Relaxed structures from a DFT study of Bi on Si's site in GeSi (F-43m); ordered model

They can include metastable forms, forms that only their symmetry keeps from distorting, and reference structures, such as a clean host or a free molecule. Many lattices were held, and may come from another functional.

A supercell with the defect (1 Bi, 32 Ge and 31 Si atoms, charge +1), relaxed in r2SCAN:
64
Lattice="0 11.1066 0 -11.1066 0 0 0 0 11.1066" pbc="T T T"
Ge -5.545 0.001 0.001
Ge -2.786 2.776 0.001
Ge 0.001 5.562 0.001
Ge -8.331 8.321 0.001
Bi -9.718 1.388 1.389
Si -4.165 1.388 1.389
Si -6.901 4.206 1.402
Si -1.429 4.206 1.375
Si -9.718 6.941 1.389
Si -4.165 6.942 1.389
Si -6.901 9.677 1.375
Si -1.429 9.678 1.402
Ge -2.785 0.001 2.776
Ge -5.545 2.776 2.776
Ge -8.331 5.562 2.776
Ge -2.795 5.572 2.783
Ge -5.535 8.312 2.783
Ge 0.001 8.321 2.776
Ge -0.154 2.93 2.931
Ge -8.176 10.953 2.931
Si -6.901 1.402 4.206
Si -1.429 1.375 4.206
Si -9.704 4.206 4.206
Si -4.167 4.168 4.168
Si -6.939 6.94 4.168
Si -1.391 6.944 4.168
Si -9.732 9.678 4.206
Si -4.163 9.715 4.168
Ge 0.001 0.001 5.562
Ge -8.331 2.776 5.562
Ge -2.795 2.783 5.572
Ge -5.552 5.554 5.554
Ge -0.006 5.571 5.572
Ge -8.324 8.312 5.572
Ge -2.778 8.329 5.554
Ge -5.535 11.101 5.572
Si -9.718 1.388 6.942
Si -4.165 1.388 6.942
Si -6.939 4.168 6.94
Si -1.391 4.168 6.944
Si -9.718 6.942 6.942
Si -4.165 6.942 6.942
Si -6.939 9.715 6.944
Si -1.392 9.715 6.94
Ge -8.331 0.001 8.322
Ge -5.535 2.783 8.312
Ge 0.001 2.776 8.322
Ge -8.324 5.571 8.312
Ge -2.778 5.554 8.329
Ge -5.552 8.329 8.329
Ge -0.006 8.312 8.312
Ge -2.795 11.101 8.312
Si -6.901 1.375 9.678
Si -1.429 1.402 9.678
Si -9.732 4.206 9.678
Si -4.163 4.168 9.715
Si -6.938 6.944 9.715
Si -1.391 6.94 9.715
Si -9.704 9.677 9.678
Si -4.167 9.715 9.715
Ge -8.176 2.93 10.953
Ge -0.154 10.953 10.953
Ge -5.535 5.572 11.101
Ge -2.795 8.312 11.101

A supercell with the defect (1 Bi, 108 Ge and 107 Si atoms, charge +1), relaxed in r2SCAN:
216
Lattice="0 16.6599 0 -16.6599 0 0 0 0 16.6599" pbc="T T T"
Ge -11.093 0.003 0.002
Ge -2.79 2.775 0.002
Ge -16.657 5.567 0.002
Ge -5.555 5.556 -0.001
Ge -2.779 8.333 -0.001
Ge -11.104 11.104 -0.001
Ge -13.885 13.87 0.002
Ge -8.327 13.881 -0.001
Bi -15.268 1.392 1.385
Si -9.706 1.388 1.388
Si -4.178 1.388 1.389
Si -12.446 4.214 1.401
Si -6.942 4.168 1.389
Si -1.436 4.212 1.377
Si -15.271 6.954 1.388
Si -9.7 6.96 1.391
Si -4.183 6.959 1.386
Si -12.492 9.718 1.389
Si -6.942 9.718 1.389
Si -1.392 9.718 1.389
Si -15.272 12.482 1.389
Si -9.701 12.477 1.386
Si -4.183 12.477 1.392
Si -12.448 15.224 1.377
Si -1.437 15.223 1.406
Si -6.942 15.268 1.389
Ge -2.793 0.001 2.776
Ge -11.093 2.774 2.774
Ge -5.558 2.779 2.779
Ge -13.886 5.567 2.774
Ge -8.327 5.556 2.777
Ge -2.807 5.584 2.783
Ge -11.104 8.333 2.777
Ge -5.561 8.338 2.779
Ge -0.002 8.335 2.779
Ge -13.881 11.102 2.779
Ge -8.322 11.099 2.779
Ge -2.78 11.103 2.777
Ge -11.076 13.853 2.783
Ge -5.557 13.88 2.777
Ge 0.001 13.867 2.776
Ge -8.325 16.658 2.779
Ge -0.16 2.932 2.936
Ge -13.728 16.5 2.936
Si -12.448 1.4 4.212
Si -6.942 1.388 4.168
Si -1.437 1.371 4.213
Si -15.26 4.212 4.212
Si -9.715 4.168 4.169
Si -4.174 4.167 4.168
Si -12.492 6.945 4.169
Si -6.943 6.943 4.168
Si -1.392 6.949 4.168
Si -15.272 9.718 4.168
Si -9.717 9.717 4.168
Si -4.168 9.718 4.168
Si -12.492 12.486 4.168
Si -6.942 12.492 4.168
Si -1.394 12.488 4.171
Si -15.289 15.223 4.213
Si -9.711 15.268 4.169
Si -4.171 15.266 4.171
Ge -5.557 -0.001 5.556
Ge 0.001 0.001 5.569
Ge -13.885 2.775 5.566
Ge -8.327 2.778 5.555
Ge -2.806 2.783 5.583
Ge -11.105 5.554 5.554
Ge -5.556 5.557 5.556
Ge -0.007 5.584 5.583
Ge -13.882 8.333 5.555
Ge -8.33 8.33 5.555
Ge -2.78 8.333 5.557
Ge -11.103 11.104 5.556
Ge -5.554 11.106 5.555
Ge -0.001 11.103 5.556
Ge -13.876 13.854 5.583
Ge -8.327 13.88 5.557
Ge -2.779 13.881 5.555
Ge -11.076 16.653 5.583
Si -12.492 4.168 6.946
Si -6.943 4.167 6.944
Si -9.717 6.942 6.943
Si -4.167 6.942 6.943
Si -12.493 9.717 6.944
Si -6.942 9.718 6.943
Si -1.392 9.718 6.945
Si -9.718 12.493 6.943
Si -4.167 12.492 6.944
Si -6.942 15.268 6.945
Si -1.394 15.266 6.948
Si -15.272 1.388 6.954
Si -9.701 1.391 6.959
Si -4.183 1.385 6.959
Si -1.392 4.167 6.95
Si -15.269 6.959 6.959
Si -15.275 12.477 6.959
Si -12.492 15.268 6.95
Ge -2.78 -0.001 8.333
Ge -11.104 2.778 8.332
Ge -5.56 2.781 8.337
Ge -0.002 2.779 8.334
Ge -13.882 5.556 8.332
Ge -8.329 5.556 8.329
Ge -2.78 5.557 8.333
Ge -11.104 8.331 8.329
Ge -5.554 8.331 8.33
Ge -0.003 8.338 8.337
Ge -13.879 11.099 8.337
Ge -8.329 11.106 8.33
Ge -2.778 11.106 8.33
Ge -11.103 13.88 8.333
Ge -5.554 13.881 8.33
Ge -0.001 13.88 8.333
Ge -13.881 16.658 8.334
Ge -8.322 16.657 8.338
Si -12.492 1.388 9.718
Si -6.942 1.388 9.718
Si -1.392 1.388 9.719
Si -15.272 4.168 9.718
Si -9.716 4.167 9.717
Si -4.167 4.167 9.719
Si -12.493 6.944 9.717
Si -6.942 6.942 9.718
Si -1.391 6.943 9.719
Si -15.272 9.718 9.718
Si -9.718 9.718 9.718
Si -4.167 9.718 9.719
Si -12.493 12.493 9.719
Si -6.942 12.493 9.719
Si -1.392 12.492 9.719
Si -15.272 15.268 9.719
Si -9.717 15.269 9.719
Si -4.168 15.268 9.719
Ge -11.104 0 11.104
Ge -13.88 2.78 11.101
Ge -8.321 2.781 11.098
Ge -2.779 2.778 11.104
Ge -11.101 5.558 11.102
Ge -5.553 5.556 11.106
Ge 0 5.556 11.104
Ge -13.879 8.339 11.098
Ge -8.328 8.332 11.105
Ge -2.778 8.33 11.106
Ge -11.104 11.107 11.106
Ge -5.554 11.106 11.106
Ge -0.003 11.099 11.099
Ge -13.882 13.881 11.104
Ge -8.33 13.882 11.106
Ge -2.78 13.88 11.103
Ge -5.561 16.657 11.099
Ge -0.002 16.658 11.102
Si -15.271 1.388 12.482
Si -9.7 1.386 12.477
Si -4.183 1.391 12.478
Si -12.491 4.169 12.485
Si -6.94 4.167 12.493
Si -1.392 4.168 12.491
Si -9.716 6.943 12.493
Si -4.166 6.942 12.494
Si -15.274 6.96 12.477
Si -12.493 9.719 12.493
Si -6.942 9.718 12.494
Si -1.391 9.717 12.493
Si -15.269 12.477 12.478
Si -9.717 12.494 12.494
Si -4.167 12.493 12.494
Si -12.492 15.268 12.491
Si -6.943 15.269 12.493
Si -1.392 15.268 12.487
Ge -13.886 0.003 13.87
Ge -8.327 0 13.88
Ge -16.657 2.774 13.87
Ge -11.074 2.786 13.851
Ge -5.555 2.778 13.88
Ge -13.874 5.586 13.851
Ge -8.325 5.558 13.878
Ge -2.777 5.554 13.882
Ge -11.101 8.335 13.878
Ge -5.553 8.331 13.881
Ge 0 8.333 13.88
Ge -13.882 11.104 13.88
Ge -8.329 11.107 13.881
Ge -2.78 11.104 13.88
Ge -11.105 13.883 13.882
Ge -5.556 13.88 13.88
Ge -0.007 13.853 13.853
Ge -2.807 16.653 13.853
Si -12.446 1.376 15.223
Si -1.436 1.4 15.225
Si -15.284 4.214 15.223
Si -15.26 15.224 15.225
Si -6.942 1.388 15.269
Si -9.709 4.169 15.268
Si -4.169 4.168 15.269
Si -6.94 6.944 15.269
Si -1.392 6.945 15.268
Si -12.491 6.951 15.268
Si -15.272 9.718 15.269
Si -9.716 9.719 15.269
Si -4.167 9.717 15.269
Si -12.492 12.491 15.269
Si -6.943 12.493 15.269
Si -1.392 12.486 15.269
Si -9.715 15.268 15.268
Si -4.174 15.268 15.269
Ge -13.719 2.941 16.495
Ge -0.16 16.5 16.505
Ge -8.324 2.78 16.656
Ge -11.074 5.586 16.651
Ge -13.88 8.336 16.656
Ge -8.321 8.339 16.656
Ge -5.56 11.099 16.656
Ge -0.002 11.102 16.657
Ge -2.806 13.854 16.653
Ge -5.558 16.658 16.657

A supercell with the defect (1 Bi, 32 Ge and 31 Si atoms, charge +1), relaxed in HSE06 with r2SCAN's correction to the forces for the k-mesh:
64
Lattice="0 11.0927 0 -11.0927 0 0 0 0 11.0927" pbc="T T T"
Ge -5.537 0.001 0
Ge -2.782 2.773 0.001
Ge -11.091 5.556 0
Ge -8.32 8.311 0.001
Bi -9.707 1.386 1.387
Si -4.161 1.386 1.388
Si -6.894 4.199 1.402
Si -1.428 4.199 1.373
Si -9.707 6.932 1.388
Si -4.161 6.932 1.387
Si -6.894 9.665 1.373
Si -1.427 9.666 1.401
Ge -2.781 0.002 2.771
Ge -5.537 2.773 2.772
Ge -8.32 5.556 2.772
Ge -2.79 5.565 2.779
Ge -11.091 8.312 2.771
Ge -5.528 8.303 2.779
Ge -0.149 2.924 2.922
Ge -8.169 10.944 2.922
Si -6.894 1.401 4.201
Si -1.427 1.372 4.201
Si -9.692 4.199 4.201
Si -4.162 4.162 4.164
Si -6.931 6.93 4.164
Si -1.39 6.934 4.163
Si -9.721 9.666 4.2
Si -4.158 9.703 4.163
Ge -5.545 5.548 5.547
Ge -2.773 8.319 5.546
Ge -11.091 0.002 5.554
Ge -8.32 2.773 5.555
Ge -2.79 2.78 5.563
Ge -0.005 5.565 5.563
Ge -8.313 8.303 5.563
Ge -5.528 11.087 5.563
Si -9.707 1.386 6.934
Si -4.161 1.386 6.934
Si -6.931 4.162 6.932
Si -1.39 4.162 6.936
Si -9.707 6.932 6.934
Si -4.161 6.932 6.934
Si -6.931 9.702 6.935
Si -1.39 9.703 6.931
Ge -8.32 0.001 8.31
Ge -11.091 2.773 8.31
Ge -5.528 2.78 8.301
Ge -2.773 5.548 8.318
Ge -8.313 5.564 8.301
Ge -5.545 8.319 8.318
Ge -0.005 8.303 8.301
Ge -2.79 11.087 8.301
Si -6.894 1.371 9.667
Si -1.427 1.4 9.667
Si -9.722 4.199 9.667
Si -4.159 4.162 9.704
Si -6.931 6.934 9.704
Si -1.39 6.93 9.704
Si -9.692 9.665 9.667
Si -4.162 9.702 9.704
Ge -8.17 2.923 10.943
Ge -0.148 10.944 10.942
Ge -5.528 5.564 11.086
Ge -2.79 8.303 11.086

A supercell with the defect (1 Bi, 32 Ge and 31 Si atoms, charge +1), relaxed in PBEsol with r2SCAN's correction to the forces for the k-mesh:
64
Lattice="0 11.1205 0 -11.1205 0 0 0 0 11.1205" pbc="T T T"
Ge -5.551 0.001 0
Ge -2.788 2.78 0.001
Ge -11.119 5.57 0.001
Ge -8.341 8.332 0
Bi -9.73 1.39 1.39
Si -4.171 1.389 1.391
Si -6.909 4.211 1.406
Si -1.432 4.211 1.375
Si -9.731 6.95 1.391
Si -4.171 6.95 1.39
Si -6.909 9.688 1.375
Si -1.432 9.688 1.407
Ge -2.789 0.001 2.779
Ge -5.551 2.78 2.779
Ge -8.341 5.57 2.778
Ge -2.797 5.579 2.786
Ge -11.119 8.332 2.779
Ge -5.542 8.323 2.786
Ge -0.155 2.936 2.935
Ge -8.185 10.965 2.935
Si -6.909 1.405 4.212
Si -1.432 1.373 4.212
Si -9.715 4.211 4.212
Si -4.173 4.173 4.174
Si -6.948 6.948 4.174
Si -1.394 6.952 4.174
Si -9.748 9.689 4.212
Si -4.169 9.726 4.174
Ge -11.119 0.001 5.569
Ge -8.341 2.78 5.569
Ge -2.797 2.787 5.578
Ge -5.559 5.562 5.56
Ge -0.006 5.579 5.578
Ge -8.334 8.323 5.577
Ge -2.781 8.34 5.561
Ge -5.542 11.115 5.578
Si -6.948 4.173 6.949
Si -1.394 9.727 6.949
Si -9.731 1.389 6.951
Si -4.171 1.39 6.951
Si -1.393 4.173 6.953
Si -9.731 6.95 6.951
Si -4.171 6.95 6.951
Si -6.948 9.727 6.953
Ge -8.341 0.002 8.331
Ge -11.119 2.78 8.331
Ge -5.542 2.788 8.322
Ge -8.333 5.579 8.322
Ge -2.78 5.562 8.339
Ge -5.559 8.34 8.339
Ge -0.006 8.323 8.322
Ge -2.798 11.115 8.322
Si -6.909 1.374 9.689
Si -1.432 1.405 9.69
Si -9.747 4.211 9.69
Si -4.169 4.172 9.728
Si -1.394 6.948 9.728
Si -6.948 6.952 9.728
Si -9.715 9.688 9.689
Si -4.173 9.727 9.728
Ge -8.183 2.937 10.964
Ge -0.155 10.965 10.965
Ge -5.542 5.579 11.113
Ge -2.797 8.323 11.114
